Crystal record: BaCoPdAs2 (I-4m2)

BaCoPdAs2 was derived from BaCoNiAs2 (I-4m2; itself made from BaNi2As2 by substitution) by replacing Ni by Pd.

We optimised the atoms and lattice with plane-wave PBEsol in VASP, keeping the symmetry. For comparison we relaxed it with the machine-learned potential MACE-MPA-0.

Computing times, on virtual CPUs of a shared server
Method | k-points | One run
PBEsol (VASP) | 10×10×10 | 2.7 min on 2 CPUs
MACE-MPA-0 | n/a | under 1 s on 1 CPU
One run is the wall time to compute the 5-atom cell from scratch, at fixed geometry with those k-points, plus any analysis of its bands, orbitals and charges, which differs between methods.

The density of states is a broadened average over interpolated bands, and can be 20% or more from the value at the Fermi level itself. In a related crystal, the spin moment per atom still moved on a denser k-mesh. Bulk BaCoPdAs2 was computed with parallel spins. At its relaxed geometry under PBEsol, the lower of two antiparallel starts ends about 15 meV per magnetic atom lower, so the moment, gap and stability given are not the ground state's.

The crystal is tetragonal (I-4m2). Its primitive cell in extended XYZ format, in Å:
5
Lattice="0 -4.0924 0 -4.0924 0 0 2.0462 -2.0462 -6.1238" pbc="T T T"
Co -2.046 -4.092 -3.062
Pd 0 -2.046 -3.062
As -2.046 -2.046 -1.766
As 0 -4.092 -4.358
Ba 0 0 0

Property | PBEsol | MACE-MPA-0
Formation energy (eV/atom) | −0.626 | −0.621
Spin moment per atom (μB) | 0.28 | n/a
Volume per atom (Å³) | 20.51 | 21.75
Bulk modulus (GPa) | n/a | 54
Density of states at E_F (states/eV per atom) | 0.81 | n/a

It has no band gap in PBEsol.

At 0 K, MACE-MPA-0 finds no imaginary vibration in a supercell of 40 atoms.